Relaxed structures from a DFT study of vanadium (V, which isn't a vacancy) on Zr's site in ZrO2 (P42/nmc)

They can include metastable forms and reference structures, such as a clean host or a free molecule. Learned potentials proposed many of the starting structures, and made any amorphous part.

A periodic cell (O96VZr47, charge -1, atomic moments summing to 1.9 μB), relaxed in r2SCAN:
144
Lattice="0 -7.2017 10.4544 7.2017 -10.8025 0 7.2017 10.8025 0" pbc="T T T"
O 4.502 -6.3 0.279
O 8.103 -6.307 0.277
O 4.502 -2.695 0.274
O 8.104 -2.7 0.28
O 11.7 -2.701 0.28
O 0.895 0.898 0.268
O 4.507 0.9 0.268
O 8.105 0.9 0.273
O 11.7 0.9 0.273
O 4.5 4.497 0.277
O 8.103 4.502 0.278
O 8.102 8.107 0.275
Zr 8.123 -8.116 1.318
Zr 4.499 -4.493 1.308
Zr 8.106 -4.509 1.31
Zr 11.7 -4.508 1.311
Zr 0.921 -0.888 1.32
Zr 4.481 -0.887 1.319
Zr 8.096 -0.892 1.315
Zr 11.709 -0.892 1.315
Zr 4.48 2.688 1.32
Zr 8.096 2.694 1.313
Zr 11.709 2.694 1.312
Zr 8.105 6.309 1.308
O 6.321 -8.13 2.336
O 9.902 -7.984 2.331
O 2.701 -4.514 2.333
O 6.302 -4.501 2.334
O 9.903 -4.489 2.336
O 2.701 -1.018 2.331
O 6.283 -0.872 2.338
O 9.903 -0.892 2.332
O 13.522 -0.872 2.338
O 6.283 2.672 2.337
O 9.902 2.693 2.329
O 6.302 6.301 2.335
O 8.191 -9.904 2.884
O 4.507 -6.314 2.885
O 8.091 -6.28 2.9
O 0.888 -2.722 2.899
O 4.513 -2.723 2.899
O 8.098 -2.689 2.888
O 11.708 -2.689 2.888
O 4.412 0.9 2.885
O 8.091 0.899 2.892
O 11.714 0.899 2.892
O 4.514 4.522 2.9
O 8.097 4.488 2.885
Zr 6.371 -9.903 3.902
Zr 9.903 -6.379 3.932
Zr 2.701 -6.28 3.927
Zr 6.299 -6.299 3.917
Zr 6.304 -2.704 3.918
Zr 9.902 -2.723 3.929
Zr 13.501 -2.703 3.918
Zr 2.701 -2.624 3.931
V 2.7 0.897 3.928
Zr 6.232 0.899 3.902
Zr 9.902 0.899 3.91
Zr 6.306 4.503 3.917
O 6.275 -11.717 4.938
O 6.276 -8.089 4.937
O 2.701 -4.479 4.943
O 9.903 -4.524 4.946
O 6.329 -0.915 4.938
O 9.904 -0.907 4.943
O 6.329 2.714 4.937
O 9.902 2.706 4.94
O 9.903 -8.19 4.954
O 6.303 -4.502 4.959
O 13.505 -4.502 4.958
O 2.704 -0.815 4.955
O 4.495 -9.902 5.505
O 7.992 -9.904 5.502
O 4.485 -6.289 5.5
O 8.124 -6.321 5.5
O 11.682 -6.321 5.5
O 0.922 -2.682 5.5
O 4.481 -2.683 5.5
O 8.119 -2.713 5.504
O 11.688 -2.714 5.504
O 4.616 0.9 5.503
O 8.109 0.899 5.505
O 8.119 4.514 5.5
Zr 8.113 -11.682 6.521
Zr 4.504 -8.104 6.518
Zr 8.112 -8.125 6.518
Zr 11.692 -8.124 6.519
Zr 0.907 -4.489 6.528
Zr 4.495 -4.49 6.529
Zr 8.11 -4.513 6.531
Zr 11.696 -4.513 6.53
Zr 4.493 -0.88 6.519
Zr 8.1 -0.899 6.521
Zr 11.706 -0.898 6.52
Zr 8.098 2.698 6.517
O 6.304 -11.703 7.558
O 9.904 -11.711 7.569
O 2.7 -8.101 7.558
O 6.304 -8.102 7.558
O 9.901 -8.098 7.568
O 2.701 -4.5 7.565
O 6.302 -4.501 7.558
O 9.903 -4.502 7.567
O 13.504 -4.501 7.558
O 6.3 -0.9 7.559
O 9.903 -0.898 7.561
O 6.299 2.701 7.558
O 8.103 -13.511 8.117
O 4.502 -9.901 8.116
O 8.111 -9.903 8.114
O 0.899 -6.298 8.11
O 4.503 -6.299 8.11
O 8.102 -6.295 8.114
O 11.702 -6.296 8.114
O 4.501 -2.709 8.117
O 8.102 -2.705 8.116
O 11.703 -2.704 8.116
O 4.493 0.9 8.115
O 8.101 0.901 8.116
Zr 6.302 -13.505 9.147
Zr 2.701 -9.899 9.146
Zr 6.303 -9.9 9.146
Zr 2.701 -6.304 9.133
Zr 6.303 -6.301 9.143
Zr 9.902 -6.3 9.146
Zr 13.503 -6.302 9.143
Zr 2.701 -2.705 9.149
Zr 6.302 -2.702 9.146
Zr 9.903 -2.7 9.146
Zr 6.301 0.902 9.146
Zr 9.903 -9.901 9.159
O 6.295 -15.305 10.175
O 6.303 -11.702 10.175
O 9.902 -11.706 10.18
O 2.701 -8.093 10.176
O 6.31 -8.101 10.175
O 9.903 -8.101 10.182
O 13.495 -8.103 10.176
O 2.701 -4.512 10.178
O 6.309 -4.502 10.176
O 9.903 -4.5 10.178
O 6.301 -0.899 10.175
O 9.903 -0.897 10.175

A periodic cell (O96VZr47, charge -3, atomic moments summing to 3.5 μB), relaxed in r2SCAN:
144
Lattice="0 -7.2017 10.4544 7.2017 -10.8025 0 7.2017 10.8025 0" pbc="T T T"
O 0.914 0.913 0.238
O 4.484 0.921 0.233
O 4.492 -6.287 0.279
O 8.122 -6.263 0.294
O 4.489 -2.681 0.283
O 8.09 -2.666 0.294
O 11.678 -2.667 0.299
O 8.046 0.923 0.293
O 11.683 0.949 0.284
O 4.486 4.525 0.275
O 8.025 4.55 0.301
O 8.079 8.136 0.278
Zr 8.129 -8.114 1.31
Zr 4.501 -4.461 1.319
Zr 8.109 -4.483 1.324
Zr 11.7 -4.49 1.309
Zr 8.1 -0.855 1.32
Zr 11.712 -0.873 1.328
Zr 0.936 -0.842 1.31
Zr 4.465 -0.843 1.306
Zr 4.461 2.691 1.302
Zr 8.088 2.728 1.324
Zr 11.716 2.741 1.345
Zr 8.084 6.349 1.314
O 9.904 -7.826 2.26
O 2.693 -4.532 2.323
O 6.3 -4.471 2.332
O 9.907 -4.414 2.348
O 2.698 -1.129 2.265
O 6.268 -0.874 2.33
O 13.537 -0.872 2.334
O 6.25 2.725 2.332
O 6.292 6.338 2.339
O 6.328 -8.071 2.358
O 9.895 -0.83 2.35
O 9.904 2.692 2.352
O 8.189 -9.872 2.838
O 4.399 0.912 2.827
O 4.505 -6.303 2.891
O 8.086 -6.202 2.922
O 4.521 -2.755 2.918
O 0.88 -2.749 2.921
O 8.104 -2.652 2.908
O 11.703 -2.627 2.906
O 8.064 0.935 2.912
O 11.741 0.919 2.905
O 8.095 4.489 2.894
O 4.519 4.599 2.896
Zr 6.423 -9.893 3.867
Zr 2.693 -6.269 3.917
Zr 6.309 -6.298 3.946
Zr 9.91 -6.326 3.91
Zr 2.7 -2.657 3.91
Zr 6.303 -2.687 3.943
Zr 9.899 -2.716 3.937
Zr 13.505 -2.691 3.946
Zr 6.165 0.901 3.851
Zr 9.902 0.912 3.933
Zr 6.286 4.498 3.927
V 2.701 0.899 4.2
O 6.284 -11.669 4.939
O 6.368 -0.865 4.933
O 9.923 -0.916 4.948
O 6.32 2.682 4.928
O 9.933 2.746 4.938
O 6.282 -8.116 4.95
O 9.916 -7.992 5.028
O 2.708 -4.475 4.96
O 6.332 -4.489 4.952
O 9.904 -4.508 4.983
O 13.517 -4.501 4.961
O 2.698 -1.01 5.047
O 4.429 -9.89 5.532
O 8.094 -9.898 5.508
O 4.53 -6.277 5.501
O 8.04 -6.298 5.52
O 11.781 -6.287 5.487
O 0.815 -2.702 5.534
O 4.596 -2.697 5.522
O 8.121 -2.701 5.527
O 11.72 -2.708 5.515
O 4.522 0.872 5.492
O 8.217 0.913 5.533
O 8.105 4.507 5.492
Zr 8.113 -11.697 6.538
Zr 4.501 -8.09 6.52
Zr 8.122 -8.098 6.537
Zr 11.66 -8.098 6.511
Zr 0.876 -4.507 6.538
Zr 4.497 -4.484 6.542
Zr 11.697 -4.5 6.535
Zr 4.458 -0.896 6.548
Zr 8.092 -0.879 6.53
Zr 11.695 -0.884 6.527
Zr 8.084 2.703 6.523
Zr 8.101 -4.509 6.551
O 2.685 -4.523 7.549
O 6.308 2.583 7.525
O 6.296 -11.712 7.557
O 9.884 -11.728 7.615
O 9.874 -8.21 7.588
O 2.688 -8.095 7.556
O 6.307 -8.104 7.563
O 6.3 -4.501 7.565
O 9.917 -4.498 7.594
O 13.477 -4.499 7.592
O 6.295 -0.938 7.551
O 9.902 -0.896 7.569
O 11.697 -6.501 8.031
O 8.091 -13.524 8.137
O 4.498 -9.898 8.126
O 8.083 -9.937 8.137
O 0.856 -6.297 8.092
O 4.5 -6.3 8.098
O 8.121 -6.282 8.119
O 4.48 -2.724 8.13
O 8.106 -2.714 8.14
O 11.698 -2.659 8.12
O 4.481 0.85 8.132
O 8.101 0.863 8.136
Zr 2.695 -9.891 9.148
Zr 2.67 -6.285 9.1
Zr 6.319 -6.277 9.136
Zr 6.285 0.961 9.142
Zr 6.29 -13.476 9.162
Zr 6.295 -9.873 9.157
Zr 9.89 -9.843 9.179
Zr 9.973 -6.21 9.172
Zr 13.424 -6.216 9.158
Zr 2.688 -2.665 9.177
Zr 6.296 -2.664 9.159
Zr 9.909 -2.686 9.159
O 6.362 -15.25 10.235
O 6.29 -11.682 10.181
O 9.896 -11.673 10.204
O 2.695 -8.076 10.152
O 6.285 -8.081 10.169
O 9.899 -8.062 10.211
O 13.443 -8.065 10.171
O 2.684 -4.499 10.151
O 6.288 -4.481 10.166
O 9.78 -4.438 10.25
O 6.262 -0.86 10.174
O 9.885 -0.883 10.18

A periodic cell (O96VZr47, charge -2, atomic moments summing to 2.7 μB), relaxed in r2SCAN:
144
Lattice="0 -7.2017 10.4544 7.2017 -10.8025 0 7.2017 10.8025 0" pbc="T T T"
O 0.891 0.898 0.218
O 4.509 0.899 0.218
O 4.501 -6.297 0.268
O 8.09 -6.309 0.26
O 4.508 -2.695 0.255
O 8.104 -2.703 0.274
O 11.701 -2.704 0.274
O 8.113 0.901 0.268
O 11.692 0.9 0.268
O 4.511 4.495 0.26
O 8.1 4.505 0.268
O 8.096 8.108 0.254
Zr 8.134 -8.136 1.306
Zr 4.504 -4.484 1.294
Zr 8.103 -4.518 1.302
Zr 11.702 -4.519 1.303
Zr 0.933 -0.871 1.302
Zr 4.468 -0.871 1.302
Zr 8.094 -0.896 1.308
Zr 11.71 -0.897 1.308
Zr 4.467 2.667 1.306
Zr 8.091 2.703 1.303
Zr 11.715 2.702 1.302
Zr 8.099 6.319 1.294
O 6.327 -8.103 2.32
O 9.901 -7.86 2.257
O 2.7 -4.552 2.304
O 6.301 -4.5 2.315
O 9.902 -4.45 2.323
O 2.701 -1.14 2.253
O 6.276 -0.9 2.319
O 9.902 -0.873 2.327
O 13.529 -0.9 2.319
O 6.276 2.7 2.319
O 9.903 2.672 2.312
O 6.302 6.301 2.315
O 8.185 -9.903 2.821
O 4.418 0.9 2.821
O 4.504 -6.329 2.874
O 8.08 -6.235 2.896
O 0.88 -2.765 2.892
O 4.523 -2.766 2.891
O 8.099 -2.675 2.884
O 11.706 -2.675 2.884
O 8.073 0.899 2.884
O 11.732 0.898 2.884
O 8.098 4.473 2.875
O 4.52 4.567 2.898
Zr 6.414 -9.905 3.852
Zr 2.701 -6.291 3.897
Zr 6.301 -6.305 3.918
Zr 9.9 -6.33 3.904
Zr 2.702 -2.669 3.898
Zr 6.298 -2.697 3.921
Zr 9.902 -2.713 3.91
Zr 13.506 -2.698 3.921
Zr 6.189 0.9 3.852
Zr 9.903 0.896 3.9
Zr 6.301 4.499 3.918
V 2.701 0.902 4.174
O 6.296 -11.686 4.926
O 6.298 -8.121 4.926
O 2.702 -4.5 4.939
O 6.301 -4.501 4.936
O 13.505 -4.501 4.937
O 6.306 -0.882 4.927
O 9.903 -0.915 4.929
O 6.31 2.683 4.924
O 9.903 2.714 4.918
O 9.904 -7.995 5.028
O 9.901 -4.502 4.956
O 2.701 -1.005 5.023
O 4.447 -9.904 5.507
O 8.093 -9.901 5.491
O 4.507 -6.305 5.482
O 8.035 -6.288 5.506
O 11.77 -6.289 5.505
O 0.837 -2.711 5.501
O 4.569 -2.713 5.503
O 8.096 -2.698 5.497
O 11.709 -2.699 5.497
O 4.512 0.901 5.491
O 8.157 0.898 5.507
O 8.097 4.499 5.481
Zr 8.127 -11.704 6.509
Zr 4.509 -8.114 6.504
Zr 8.131 -8.098 6.51
Zr 11.675 -8.1 6.509
Zr 0.894 -4.506 6.51
Zr 4.507 -4.507 6.511
Zr 8.103 -4.496 6.523
Zr 11.702 -4.497 6.523
Zr 4.474 -0.903 6.51
Zr 8.099 -0.887 6.516
Zr 11.706 -0.887 6.516
Zr 8.095 2.688 6.504
O 6.305 -11.707 7.542
O 2.701 -8.101 7.535
O 6.306 -8.102 7.54
O 2.701 -4.512 7.539
O 6.297 -0.903 7.542
O 9.902 -0.896 7.549
O 6.299 2.702 7.54
O 9.901 -11.7 7.597
O 9.904 -8.107 7.599
O 6.302 -4.498 7.553
O 9.902 -4.493 7.557
O 13.503 -4.498 7.552
O 8.11 -13.512 8.107
O 4.507 -9.9 8.107
O 8.109 -9.904 8.111
O 0.893 -6.301 8.083
O 4.508 -6.301 8.084
O 8.112 -6.294 8.11
O 11.692 -6.297 8.108
O 4.493 -2.711 8.108
O 8.102 -2.702 8.113
O 11.701 -2.702 8.112
O 4.494 0.9 8.11
O 8.097 0.903 8.106
Zr 6.305 -13.505 9.137
Zr 2.701 -9.899 9.132
Zr 6.31 -9.898 9.134
Zr 2.7 -6.303 9.093
Zr 6.304 -6.305 9.125
Zr 13.5 -6.305 9.124
Zr 2.7 -2.702 9.149
Zr 6.298 -2.703 9.138
Zr 9.902 -2.7 9.139
Zr 6.294 0.904 9.134
Zr 9.903 -9.902 9.153
Zr 9.902 -6.305 9.155
O 2.701 -8.085 10.14
O 2.7 -4.523 10.147
O 6.275 -15.31 10.156
O 6.303 -11.701 10.157
O 9.902 -11.713 10.184
O 6.33 -8.098 10.155
O 9.903 -8.102 10.187
O 13.477 -8.098 10.156
O 6.325 -4.508 10.157
O 9.902 -4.496 10.166
O 6.299 -0.898 10.157
O 9.901 -0.892 10.155

A periodic cell (O96VZr47, atomic moments summing to 0.9 μB), relaxed in r2SCAN:
144
Lattice="0 -7.2017 10.4544 7.2017 -10.8025 0 7.2017 10.8025 0" pbc="T T T"
O 4.508 -6.316 0.276
O 8.104 -6.292 0.253
O 4.501 -2.712 0.255
O 8.094 -2.69 0.289
O 11.71 -2.69 0.287
O 0.912 0.897 0.305
O 4.491 0.901 0.305
O 8.09 0.898 0.269
O 11.713 0.896 0.269
O 4.5 4.514 0.252
O 8.095 4.486 0.275
O 8.102 8.087 0.253
Zr 8.126 -8.082 1.288
Zr 4.505 -4.509 1.301
Zr 8.099 -4.499 1.3
Zr 11.708 -4.497 1.301
Zr 0.922 -0.925 1.29
Zr 4.478 -0.92 1.292
Zr 8.083 -0.885 1.324
Zr 11.72 -0.885 1.323
Zr 4.48 2.726 1.287
Zr 8.087 2.68 1.321
Zr 11.719 2.68 1.32
Zr 8.099 6.291 1.301
O 6.347 -8.184 2.349
O 9.903 -7.9 2.267
O 2.7 -4.508 2.335
O 6.303 -4.503 2.334
O 9.904 -4.499 2.333
O 2.7 -1.106 2.268
O 9.902 -0.888 2.325
O 6.257 2.618 2.349
O 9.903 2.686 2.326
O 6.301 6.3 2.334
O 6.256 -0.821 2.356
O 13.548 -0.822 2.354
O 4.514 -6.331 2.877
O 8.074 -6.271 2.884
O 0.87 -2.737 2.881
O 4.532 -2.737 2.881
O 8.091 -2.673 2.884
O 11.715 -2.674 2.884
O 8.094 0.899 2.893
O 11.711 0.899 2.894
O 4.531 4.532 2.885
O 8.089 4.472 2.878
O 8.298 -9.906 2.982
O 4.306 0.898 2.982
Zr 6.354 -9.904 3.938
Zr 9.903 -6.35 3.887
Zr 2.701 -6.293 3.926
Zr 6.297 -6.297 3.914
Zr 2.701 -2.657 3.884
Zr 6.306 -2.71 3.916
Zr 9.902 -2.713 3.928
Zr 13.499 -2.709 3.917
V 2.701 0.897 3.947
Zr 6.249 0.898 3.938
Zr 9.902 0.899 3.899
Zr 6.306 4.506 3.917
O 9.908 -8.281 4.85
O 2.7 -4.49 4.925
O 9.903 -4.516 4.929
O 9.903 -0.899 4.95
O 2.699 -0.726 4.852
O 9.902 2.695 4.944
O 6.272 -11.737 4.954
O 6.271 -8.07 4.952
O 6.303 -4.504 4.963
O 13.504 -4.503 4.964
O 6.334 -0.936 4.954
O 6.332 2.732 4.952
O 4.524 -9.904 5.492
O 4.474 -6.287 5.5
O 8.171 -6.342 5.487
O 11.636 -6.34 5.487
O 0.967 -2.665 5.48
O 4.435 -2.665 5.481
O 8.13 -2.72 5.501
O 11.677 -2.719 5.501
O 8.079 0.898 5.492
O 8.128 4.516 5.5
O 7.93 -9.902 5.552
O 4.677 0.896 5.553
Zr 8.078 -11.686 6.543
Zr 4.494 -8.102 6.516
Zr 8.07 -8.121 6.547
Zr 11.726 -8.123 6.543
Zr 0.91 -4.48 6.52
Zr 4.491 -4.481 6.521
Zr 8.114 -4.522 6.524
Zr 11.692 -4.521 6.524
Zr 4.532 -0.886 6.545
Zr 8.11 -0.905 6.518
Zr 11.7 -0.904 6.518
Zr 8.104 2.7 6.516
O 9.905 -11.7 7.522
O 2.699 -8.098 7.548
O 9.899 -8.115 7.524
O 2.701 -4.483 7.546
O 6.291 -11.711 7.575
O 6.287 -8.097 7.579
O 6.303 -4.502 7.553
O 9.902 -4.525 7.561
O 13.501 -4.502 7.554
O 6.317 -0.909 7.577
O 9.904 -0.901 7.562
O 6.311 2.704 7.576
O 8.095 -13.501 8.099
O 4.499 -9.904 8.101
O 8.101 -9.904 8.136
O 0.901 -6.291 8.119
O 4.5 -6.29 8.119
O 8.094 -6.309 8.111
O 11.708 -6.311 8.111
O 4.511 -2.699 8.099
O 8.111 -2.716 8.11
O 11.696 -2.716 8.111
O 4.502 0.898 8.135
O 8.104 0.899 8.1
Zr 6.293 -13.508 9.141
Zr 2.701 -9.918 9.131
Zr 2.7 -6.306 9.133
Zr 9.901 -6.3 9.138
Zr 2.702 -2.693 9.123
Zr 6.313 -2.704 9.141
Zr 9.903 -2.714 9.148
Zr 6.289 -9.904 9.155
Zr 9.902 -9.89 9.154
Zr 6.296 -6.301 9.152
Zr 13.506 -6.303 9.15
Zr 6.314 0.899 9.153
O 2.701 -8.105 10.149
O 2.702 -4.499 10.144
O 6.31 -15.305 10.179
O 6.299 -11.707 10.181
O 9.902 -11.695 10.162
O 6.291 -8.104 10.188
O 9.901 -8.095 10.169
O 13.514 -8.105 10.187
O 6.294 -4.5 10.179
O 9.903 -4.514 10.178
O 6.305 -0.903 10.181
O 9.903 -0.914 10.175

A periodic cell (O40VZr19, charge +1), relaxed in HSE06:
60
Lattice="3.6008 7.2017 -5.2272 3.6008 7.2017 5.2272 7.2017 -3.6008 -5.2272" pbc="T T T"
O 9.967 2.831 -8.1
O 8.075 4.443 -7.597
Zr 6.323 4.471 -6.587
Zr 9.915 4.491 -6.46
O 6.288 6.24 -5.571
O 9.881 2.627 -5.481
O 6.329 2.774 -5.48
O 9.853 6.361 -5.468
O 13.449 9.929 -5.477
O 7.996 0.903 -4.991
O 4.306 4.417 -5.01
O 8.213 4.495 -4.99
O 11.837 8.037 -4.974
O 8.001 8.129 -4.857
Zr 8.135 -0.876 -3.955
Zr 4.5 6.196 -3.976
Zr 8.075 6.275 -3.956
Zr 8.105 10.005 -3.979
Zr 4.529 2.669 -3.891
Zr 8.104 2.697 -3.924
Zr 11.597 6.304 -3.871
Zr 11.704 9.9 -3.923
O 2.671 2.597 -2.986
O 6.288 5.992 -3.013
O 6.32 10.209 -3.014
O 9.899 2.591 -2.854
O 6.308 2.807 -2.854
O 9.839 9.769 -2.873
O 6.389 -1.099 -2.836
O 9.821 6.497 -2.833
O 8.029 0.924 -2.364
O 4.439 4.447 -2.378
O 8.177 4.475 -2.366
O 11.733 8.157 -2.37
O 8.168 11.753 -2.378
O 4.561 0.882 -2.273
O 4.817 8.11 -2.19
O 7.792 8.089 -2.185
Zr 2.683 4.528 -1.358
Zr 6.312 4.51 -1.385
Zr 6.294 11.689 -1.386
Zr 2.706 0.9 -1.305
Zr 6.328 0.916 -1.256
Zr 9.877 4.481 -1.257
V 6.304 8.1 -1.308
Zr 9.893 8.111 -1.23
O 6.297 6.612 -0.428
O 6.317 9.588 -0.43
O 2.719 2.759 -0.346
O 6.362 2.67 -0.249
O 9.957 6.236 -0.24
O 4.702 4.583 0.218
O 7.972 4.564 0.254
O 1.005 0.869 0.366
O 4.199 8.117 0.395
O 8.414 8.084 0.399
Zr 4.475 6.33 1.334
Zr 8.209 6.298 1.36
O 6.33 6.403 2.244
O 4.447 8.116 2.953

A periodic cell (O40VZr19, net moment 1 μB), relaxed in HSE06:
60
Lattice="3.6008 7.2017 -5.2272 3.6008 7.2017 5.2272 7.2017 -3.6008 -5.2272" pbc="T T T"
O 9.943 2.795 -8.117
O 8.097 4.46 -7.573
Zr 6.337 4.49 -6.567
Zr 9.966 4.495 -6.504
O 6.295 6.27 -5.558
O 9.89 2.648 -5.505
O 6.321 2.75 -5.505
O 9.886 6.343 -5.498
O 13.464 9.913 -5.496
O 8.028 0.899 -4.963
O 4.367 4.456 -4.971
O 8.18 4.499 -4.964
O 11.8 8.062 -4.951
O 8.043 8.118 -4.891
Zr 8.122 -0.888 -3.937
Zr 4.513 2.688 -3.908
Zr 8.104 2.7 -3.919
Zr 4.509 6.246 -3.944
Zr 8.082 6.283 -3.936
Zr 11.643 6.295 -3.898
Zr 11.705 9.9 -3.921
Zr 8.099 9.957 -3.942
O 2.682 2.631 -2.958
O 6.296 6.043 -2.996
O 6.309 10.159 -2.998
O 6.353 -1.039 -2.872
O 9.907 2.618 -2.884
O 6.299 2.78 -2.883
O 9.852 6.438 -2.873
O 9.866 9.805 -2.889
O 4.54 0.888 -2.29
O 8.049 0.925 -2.337
O 4.451 4.467 -2.342
O 8.16 4.474 -2.337
O 11.713 8.141 -2.346
O 8.158 11.733 -2.342
O 4.717 8.098 -2.218
O 7.889 8.103 -2.216
Zr 2.7 0.897 -1.318
Zr 6.316 0.926 -1.273
Zr 2.669 4.511 -1.34
Zr 6.306 4.545 -1.349
Zr 9.893 4.471 -1.273
V 6.303 8.099 -1.277
Zr 9.842 8.105 -1.277
Zr 6.304 11.659 -1.35
O 6.304 6.493 -0.404
O 6.307 9.707 -0.406
O 2.713 2.729 -0.331
O 6.347 2.686 -0.269
O 9.925 6.256 -0.272
O 0.962 0.882 0.336
O 4.639 4.543 0.255
O 8.01 4.535 0.276
O 4.288 8.105 0.363
O 8.323 8.096 0.365
Zr 4.492 6.312 1.321
Zr 8.163 6.303 1.326
O 6.325 6.368 2.268
O 4.465 8.11 2.936

A periodic cell (O40VZr19, charge -1, net moment 2 μB), relaxed in HSE06:
60
Lattice="3.6008 7.2017 -5.2272 3.6008 7.2017 5.2272 7.2017 -3.6008 -5.2272" pbc="T T T"
O 9.918 2.748 -8.133
O 8.106 4.476 -7.556
Zr 6.341 4.501 -6.539
Zr 9.983 4.505 -6.548
O 6.322 2.724 -5.528
O 9.891 2.675 -5.529
O 6.301 6.294 -5.523
O 9.897 6.332 -5.538
O 13.483 9.9 -5.514
O 8.081 0.892 -4.933
O 4.44 4.489 -4.929
O 8.128 4.507 -4.934
O 8.075 8.111 -4.936
O 11.752 8.087 -4.937
Zr 8.115 -0.909 -3.917
Zr 4.493 2.69 -3.929
Zr 8.104 2.7 -3.919
Zr 4.518 6.297 -3.905
Zr 8.088 6.305 -3.914
Zr 11.699 6.285 -3.939
Zr 8.089 9.905 -3.903
Zr 11.704 9.9 -3.921
O 6.316 -0.969 -2.916
O 2.69 2.666 -2.908
O 6.294 2.728 -2.911
O 9.914 2.671 -2.912
O 6.302 6.135 -2.931
O 9.889 6.368 -2.917
O 9.89 9.851 -2.905
O 6.302 10.065 -2.932
O 4.514 0.894 -2.323
O 8.077 0.921 -2.315
O 4.466 4.484 -2.305
O 8.133 4.479 -2.315
O 4.604 8.095 -2.32
O 8.001 8.105 -2.318
O 11.703 8.124 -2.328
O 8.142 11.715 -2.306
Zr 2.701 0.897 -1.314
Zr 6.305 0.934 -1.303
Zr 2.665 4.5 -1.313
Zr 9.905 4.463 -1.303
Zr 6.299 4.572 -1.303
V 6.301 8.099 -1.292
Zr 9.824 8.095 -1.321
Zr 6.312 11.632 -1.303
O 2.708 2.705 -0.295
O 6.328 2.699 -0.288
O 9.915 6.268 -0.312
O 6.31 6.39 -0.299
O 6.301 9.811 -0.3
O 0.93 0.889 0.289
O 4.568 4.51 0.297
O 8.058 4.51 0.29
O 4.362 8.1 0.304
O 8.251 8.102 0.308
Zr 4.512 6.309 1.299
Zr 8.107 6.312 1.285
O 6.316 6.332 2.317
O 4.492 8.105 2.902

A periodic cell (O40VZr19, charge -2, net moment 3 μB), relaxed in HSE06:
60
Lattice="3.6008 7.2017 -5.2272 3.6008 7.2017 5.2272 7.2017 -3.6008 -5.2272" pbc="T T T"
O 9.915 2.697 -8.132
O 8.129 4.497 -7.537
Zr 10.037 4.508 -6.604
Zr 6.353 4.499 -6.489
O 9.926 6.285 -5.555
O 6.311 2.668 -5.542
O 9.903 2.731 -5.542
O 6.323 6.344 -5.526
O 13.529 9.867 -5.517
O 8.134 8.1 -4.969
O 8.174 0.895 -4.907
O 4.594 4.518 -4.931
O 8.036 4.503 -4.907
O 11.607 8.128 -4.909
Zr 11.696 6.308 -3.951
Zr 8.14 -0.918 -3.915
Zr 4.467 2.727 -3.938
Zr 8.102 2.699 -3.911
Zr 4.522 6.329 -3.914
Zr 8.065 6.316 -3.914
Zr 8.083 9.873 -3.915
Zr 11.703 9.9 -3.899
O 6.292 6.04 -2.978
O 6.312 10.16 -2.978
O 6.326 -0.914 -2.93
O 2.671 2.658 -2.894
O 6.282 2.695 -2.931
O 9.924 2.703 -2.931
O 9.881 6.313 -2.929
O 9.891 9.903 -2.904
O 4.578 8.094 -2.391
O 8.029 8.106 -2.39
O 4.514 0.9 -2.34
O 8.079 0.964 -2.29
O 4.434 4.43 -2.311
O 8.127 4.437 -2.29
O 11.68 8.104 -2.31
O 8.172 11.768 -2.31
Zr 2.702 0.899 -1.362
Zr 9.771 8.093 -1.376
Zr 6.336 11.681 -1.351
Zr 6.3 0.928 -1.289
Zr 2.653 4.5 -1.261
Zr 6.267 4.519 -1.35
Zr 9.906 4.469 -1.289
V 6.304 8.1 -1.012
O 2.688 2.655 -0.299
O 6.286 2.732 -0.29
O 9.887 6.315 -0.328
O 6.315 6.155 -0.215
O 6.299 10.045 -0.214
O 0.875 0.9 0.256
O 4.417 4.482 0.296
O 8.206 4.471 0.318
O 4.495 8.096 0.287
O 8.114 8.104 0.287
Zr 4.536 6.272 1.289
Zr 8.109 6.291 1.277
O 6.332 6.341 2.334
O 4.492 8.098 2.886

A periodic cell (O40VZr19, charge -3, net moment 4 μB), relaxed in HSE06:
60
Lattice="3.6008 7.2017 -5.2272 3.6008 7.2017 5.2272 7.2017 -3.6008 -5.2272" pbc="T T T"
O 9.896 2.769 -8.016
O 8.181 4.756 -7.293
Zr 10.177 4.534 -6.63
Zr 6.393 4.543 -6.387
O 6.244 2.668 -5.508
O 6.353 6.424 -5.457
O 9.729 2.87 -5.391
O 9.847 6.268 -5.442
O 13.526 9.753 -5.443
O 11.713 7.955 -4.963
O 8.092 8.236 -4.991
O 8.089 0.972 -4.928
O 4.676 4.57 -4.94
O 7.822 4.539 -4.655
Zr 4.468 2.7 -4.053
Zr 8.168 -0.938 -4.028
Zr 8.021 6.453 -3.958
Zr 11.772 9.73 -3.973
Zr 4.539 6.311 -3.851
Zr 8.103 2.726 -3.777
Zr 11.547 6.211 -3.844
Zr 8.268 9.919 -3.799
O 6.365 10.243 -3.171
O 6.432 -0.876 -2.865
O 6.213 2.624 -2.856
O 9.979 2.642 -2.88
O 6.312 6.021 -2.875
O 9.764 6.238 -2.84
O 10.068 9.936 -2.818
O 4.703 8.183 -2.461
O 4.286 4.26 -2.442
O 11.72 8.002 -2.38
O 8.11 8.169 -2.412
O 8.261 11.701 -2.376
O 4.535 0.773 -2.306
O 8.102 1 -2.285
O 8.061 4.195 -2.033
Zr 2.663 0.937 -1.43
Zr 6.071 4.48 -1.379
Zr 6.389 11.652 -1.436
Zr 6.314 0.9 -1.315
Zr 9.851 8.069 -1.268
Zr 9.865 4.405 -1.183
Zr 2.648 4.69 -1.187
V 6.411 8.033 -1.028
O 2.43 2.72 -0.537
O 6.65 9.97 -0.486
O 10.023 6.285 -0.297
O 6.395 2.718 -0.184
O 6.442 6.006 -0.086
O 0.846 0.823 0.246
O 4.371 4.432 0.21
O 4.562 8.096 0.21
O 8.207 7.988 0.284
O 8.487 4.422 0.589
Zr 4.562 6.276 1.237
Zr 8.11 6.243 1.428
O 6.251 9.537 2.047
O 6.273 6.373 2.385
O 4.402 8.091 2.86
